Monoclinic Bi4S3Te3 from first principles

The starting structure is that of Bi2Te3 (R-3m), with 1/2 of the Te replaced by S in one ordered arrangement.

Structure relaxed by PBE+D3(BJ) in a DFT program. Also run on that structure: the hybrid HSE06. Relaxed separately: the machine-learned potential MACE-MPA-0+D3(BJ).

Computing times, on virtual CPUs of a shared Intel Xeon (Granite Rapids) server
Method | k-points | One run
PBE+D3(BJ) | 7×4×3 | 2.4 min on 1 CPU
r2SCAN+D3(BJ) | 7×4×3 | 61 s on 1 CPU
HSE06 | 4×3×2 | 4.1 min on 2 CPUs
MACE-MPA-0+D3(BJ) | n/a | under 1 s on 1 CPU
One run is the wall time to compute the 10-atom cell from scratch, at fixed geometry with those k-points, plus any analysis of its bands, orbitals and charges, which differs between methods.

Spin-orbit coupling is left out of the properties listed below, though the crystal holds Bi and Te. The formation energy's elemental references include the S8 molecule.

Monoclinic, P2/m (No. 10), with a = 7.132 Å, b = 4.190 Å, c = 10.075 Å, β = 100.1°
S 2m (0.237, 0, 0.6730), 1a (0, 0, 0)
Te 2n (0.267, 1/2, 0.3962), 1e (1/2, 1/2, 0)
Bi 2m (0.389, 0, 0.2109), 2n (0.106, 1/2, 0.8134)

Property | Method and value
Band gap (eV) | PBE+D3(BJ) gives 0.15, HSE06 gives 0.51
Formation energy (eV/atom) | PBE+D3(BJ) gives −0.317, MACE-MPA-0+D3(BJ) gives −0.323
Volume per atom (Å³) | PBE+D3(BJ) gives 29.64, MACE-MPA-0+D3(BJ) gives 30.00
Bulk modulus (GPa) | PBE+D3(BJ) gives 35, MACE-MPA-0+D3(BJ) gives 38

The PBE+D3(BJ) gap is so narrow that the bands may be crossed or inverted.

At 0 K, PBE+D3(BJ) finds no imaginary vibration at the zone centre.